Tetragonal FePt3Pd12 from first principles

FePt3Pd12 was built from FePt3Ni12 (P4/mmm) by replacing Ni by Pd.

PBEsol: plane-wave DFT (VASP), gave the structure
MACE-MPA-0: machine-learned potential, relaxed for itself
r2SCAN: meta-GGA DFT (VASP), at the PBEsol geometry
EV93: DFT with a GGA for band gaps (VASP), at the PBEsol geometry

Computing times, on virtual CPUs of a shared Intel Xeon server
Method | k-points | One run
PBEsol (VASP) | 9×9×2 | not given
EV93 (VASP) | 9×9×2 | not given
r2SCAN (VASP) | 9×9×2 | not given
MACE-MPA-0 | n/a | under 1 s on 1 CPU
PBEsol+DMFT (w2dynamics) | 10×10×2 | 33 min on 16 CPUs
One run is the wall time to compute the 16-atom cell from scratch, at fixed geometry with those k-points, plus any analysis of its bands, orbitals and charges, which differs between methods. DMFT's k-points and times are for primitive cells, which can have fewer atoms, and one run covers its bands and all the iterations of its loop.

EV93 is Engel and Vosko's GGA, whose exchange was fitted to atoms' potentials and not to energies. The density of states is a broadened average over interpolated bands, and can be 20% or more from the value at the Fermi level itself. The spins were started parallel, and another order may lie lower.

data_FePt3Pd12
_symmetry_space_group_name_H-M 'P4/mmm'
_symmetry_Int_Tables_number 123
_cell_length_a 3.865
_cell_length_b 3.865
_cell_length_c 15.494
_cell_angle_alpha 90
_cell_angle_beta 90
_cell_angle_gamma 90
loop_
_atom_site_label
_atom_site_fract_x
_atom_site_fract_y
_atom_site_fract_z
Fe1 0 0 0
Pd1 0.5 0.5 0
Pd2 0.5 0.5 0.5
Pd3 0.5 0.5 0.2463
Pd4 0 0.5 0.1199
Pd5 0 0.5 0.3742
Pt1 0 0 0.5
Pt2 0 0 0.2489

At 0 K, MACE-MPA-0 finds no imaginary vibration in a supercell of 64 atoms.

Property | Method and value
Formation energy (eV/atom) | PBEsol gives −0.040, MACE-MPA-0 gives −0.050
Spin moment per atom (μB) | PBEsol gives 0.34, r2SCAN gives 0.49, EV93 gives 0.41
Volume per atom (Å³) | PBEsol gives 14.46, MACE-MPA-0 gives 15.24
Bulk modulus (GPa) | MACE-MPA-0 gives 176
Density of states within 0.4 eV of E_F (states/eV per atom) | PBEsol gives 1.42, r2SCAN gives 1.19, EV93 gives 1.35

It has no band gap in PBEsol, and the states at the Fermi level are mainly Pd d and Pt d. Dynamical mean-field theory (PBEsol+DMFT in w2dynamics; U = 6.6 eV and J = 0.82 eV on Fe d; U = 5.1 eV and J = 0.7 eV on Pd d) describes the paramagnet at 600 K. Such results depend on U and J. The paramagnet is a metal whose carriers scatter off the localised d electrons of Fe, so no mass enhancement is given. It has unscreened d moments of up to 3.1 μB.